Crystal record: La4Ni13C4 (Cmmm)

The starting structure is that of Gd4Ni13C4 (Cmmm), with Gd replaced by La.

VASP relaxed the atoms and the lattice in PBE, with PBE PAW potentials (C, Ni_pv, La), a 520 eV cutoff, Gaussian smearing of 0.1 eV and 3×3×7 k-points along the computed cell's own vectors. The spins are collinear and spin–orbit coupling is left out, so no moment has an orbital part. An atom's moment is the part within a sphere round it, so the atoms' moments needn't add up to the cell's.

Computing times, on virtual CPUs of a shared server
Method | k-points | Work | Runs | Total CPU time
PBE (VASP) | 3×3×7 | 1 cell of 21 atoms, relaxed | 4 | 8.4 h
A total includes any relaxation, mostly from another method's geometry, and further runs for band edges, spin states, other properties or references, whose cells and meshes can differ.

The PBE formation energy is against the pure elements, each relaxed by the same method, and has no fitted corrections. In a test on known compounds, such values lay typically 0.05 eV per atom from measured enthalpies, and over 0.18 in one case of ten. It doesn't show whether the crystal is stable against other compounds.

Net spin moment of the 21-atom cell: PBE gives 0.00 μB
Formation energy: PBE gives −0.278 eV/atom
Volume: PBE gives 13.77 Å³ per atom

In PBE the state given has no atom with a moment of 0.1 μB or more, and no gap or one of under 0.1 eV. Its spins started with sizes of 1.5 μB on Ni. The crystal was first relaxed from a start with parallel spins, and two other patterns of signs were then tried at that geometry. Both ended with much the same moments as the first. An order that wasn't tried may lie lower. The relaxation kept the symmetry of the atoms and their starting spins. Any distortions of under 0.02 Å were then averaged out.

The crystal is orthorhombic, Cmmm (No. 65), with a = 11.988 Å, b = 12.129 Å, c = 3.978 Å. These and the sites are of the conventional cell, and the computed one has 21 atoms.

Element | Site | Position | Spin moment in PBE (μB)
C | 4e | 1/4, 1/4, 0 | 0.00
C | 4i | 0, 0.4439, 0 | 0.00
Ni | 2a | 0, 0, 0 | 0.00
Ni | 8p | 0.1090, 0.3247, 0 | 0.00
Ni | 4f | 1/4, 1/4, 1/2 | 0.00
Ni | 8p | 0.1803, 0.1100, 0 | 0.00
Ni | 4h | 0.1197, 0, 1/2 | 0.00
La | 4j | 0, 0.1904, 1/2 | 0.00
La | 4h | 0.3434, 0, 1/2 | 0.00